Relaxed structures: Cu7Zn

One point defect at a time was put into Cu7Zn: Zn-on-Cu antisite (next to 10 Cu and 2 Zn); Cu-on-Zn antisite; C interstitial. The perfect cell has 32 atoms. Its lattice was held, and the atoms relaxed.

Cu7Zn (Fm-3m), relaxed in r2SCAN+D3(BJ):
{"group": "Fm-3m", "cell": {"a": 7.143}, "sites": [["Cu", "4a", 0, 0, 0], ["Cu", "24d", 0, 0.25, 0.25], ["Zn", "4b", 0, 0, 0.5]]}

A neutral Zn-on-Cu antisite (next to 10 Cu and 2 Zn) in Cu7Zn (Fm-3m), 32-atom cell, relaxed in r2SCAN:
{"group": "Cmmm", "cell": {"a": 10.183, "b": 10.183, "c": 7.201}, "sites": [["Cu", "2a", 0, 0, 0], ["Cu", "2c", 0, 0.5, 0.5], ["Cu", "2d", 0, 0, 0.5], ["Cu", "4e", 0.25, 0.25, 0], ["Cu", "4f", 0.25, 0.25, 0.5], ["Cu", "4h", 0.2498, 0, 0.5], ["Cu", "4i", 0, 0.2486, 0], ["Cu", "16r", 0.1248, 0.1251, 0.2509], ["Cu", "16r", 0.1258, 0.3747, 0.2506], ["Zn", "2b", 0, 0.5, 0], ["Zn", "4g", 0.246, 0, 0], ["Zn", "4j", 0, 0.2501, 0.5]]}

A neutral Zn-on-Cu antisite (next to 10 Cu and 2 Zn) in Cu7Zn (Fm-3m), 32-atom cell, relaxed in PBEsol:
{"group": "Cmmm", "cell": {"a": 10.146, "b": 10.146, "c": 7.174}, "sites": [["Cu", "2a", 0, 0, 0], ["Cu", "2c", 0, 0.5, 0.5], ["Cu", "2d", 0, 0, 0.5], ["Cu", "4e", 0.25, 0.25, 0], ["Cu", "4f", 0.25, 0.25, 0.5], ["Cu", "4h", 0.2498, 0, 0.5], ["Cu", "4i", 0, 0.2487, 0], ["Cu", "16r", 0.1248, 0.1251, 0.2509], ["Cu", "16r", 0.1258, 0.3747, 0.2506], ["Zn", "2b", 0, 0.5, 0], ["Zn", "4g", 0.2461, 0, 0], ["Zn", "4j", 0, 0.2501, 0.5]]}

A neutral Zn-on-Cu antisite (next to 10 Cu and 2 Zn) in Cu7Zn (Fm-3m), 32-atom cell, relaxed in r2SCAN+D3(BJ):
{"group": "Cmmm", "cell": {"a": 10.102, "b": 10.102, "c": 7.143}, "sites": [["Cu", "2a", 0, 0, 0], ["Cu", "2c", 0, 0.5, 0.5], ["Cu", "2d", 0, 0, 0.5], ["Cu", "4e", 0.25, 0.25, 0], ["Cu", "4f", 0.25, 0.25, 0.5], ["Cu", "4h", 0.2498, 0, 0.5], ["Cu", "4i", 0, 0.2487, 0], ["Cu", "16r", 0.1248, 0.1251, 0.2509], ["Cu", "16r", 0.1258, 0.3747, 0.2505], ["Zn", "2b", 0, 0.5, 0], ["Zn", "4g", 0.2462, 0, 0], ["Zn", "4j", 0, 0.2501, 0.5]]}

A neutral Cu-on-Zn antisite in Cu7Zn (Fm-3m), 32-atom cell, relaxed in r2SCAN:
{"group": "Pm-3m", "cell": {"a": 7.201}, "sites": [["Cu", "1a", 0, 0, 0], ["Cu", "1b", 0.5, 0.5, 0.5], ["Cu", "3c", 0, 0.5, 0.5], ["Cu", "12i", 0, 0.2504, 0.2504], ["Cu", "12j", 0.2512, 0.2512, 0.5], ["Zn", "3d", 0, 0, 0.5]]}

A neutral Cu-on-Zn antisite in Cu7Zn (Fm-3m), 32-atom cell, relaxed in PBEsol:
{"group": "Pm-3m", "cell": {"a": 7.174}, "sites": [["Cu", "1a", 0, 0, 0], ["Cu", "1b", 0.5, 0.5, 0.5], ["Cu", "3c", 0, 0.5, 0.5], ["Cu", "12i", 0, 0.2504, 0.2504], ["Cu", "12j", 0.2512, 0.2512, 0.5], ["Zn", "3d", 0, 0, 0.5]]}

A neutral Cu-on-Zn antisite in Cu7Zn (Fm-3m), 32-atom cell, relaxed in r2SCAN+D3(BJ):
{"group": "Pm-3m", "cell": {"a": 7.143}, "sites": [["Cu", "1a", 0, 0, 0], ["Cu", "1b", 0.5, 0.5, 0.5], ["Cu", "3c", 0, 0.5, 0.5], ["Cu", "12i", 0, 0.2504, 0.2504], ["Cu", "12j", 0.2512, 0.2512, 0.5], ["Zn", "3d", 0, 0, 0.5]]}

A neutral C interstitial in Cu7Zn (Fm-3m), 32-atom cell, relaxed in r2SCAN:
{"group": "P-43m", "cell": {"a": 7.201}, "sites": [["C", "1b", 0.5, 0.5, 0.5], ["Cu", "4e", 0.2476, 0.2476, 0.2476], ["Cu", "6f", 0, 0, 0.2496], ["Cu", "6g", 0.2344, 0.5, 0.5], ["Cu", "12h", 0, 0.2469, 0.5], ["Zn", "4e", 0.2471, 0.2471, 0.7529]]}

A neutral C interstitial in Cu7Zn (Fm-3m), 32-atom cell, relaxed in PBEsol:
{"group": "P-43m", "cell": {"a": 7.174}, "sites": [["C", "1b", 0.5, 0.5, 0.5], ["Cu", "4e", 0.2479, 0.2479, 0.2479], ["Cu", "6f", 0, 0, 0.2495], ["Cu", "6g", 0.2347, 0.5, 0.5], ["Cu", "12h", 0, 0.2469, 0.5], ["Zn", "4e", 0.2473, 0.2473, 0.7527]]}

A neutral C interstitial in Cu7Zn (Fm-3m), 32-atom cell, relaxed in r2SCAN+D3(BJ):
{"group": "P-43m", "cell": {"a": 7.143}, "sites": [["C", "1b", 0.5, 0.5, 0.5], ["Cu", "4e", 0.2479, 0.2479, 0.2479], ["Cu", "6f", 0, 0, 0.2495], ["Cu", "6g", 0.2339, 0.5, 0.5], ["Cu", "12h", 0, 0.2467, 0.5], ["Zn", "4e", 0.2473, 0.2473, 0.7527]]}
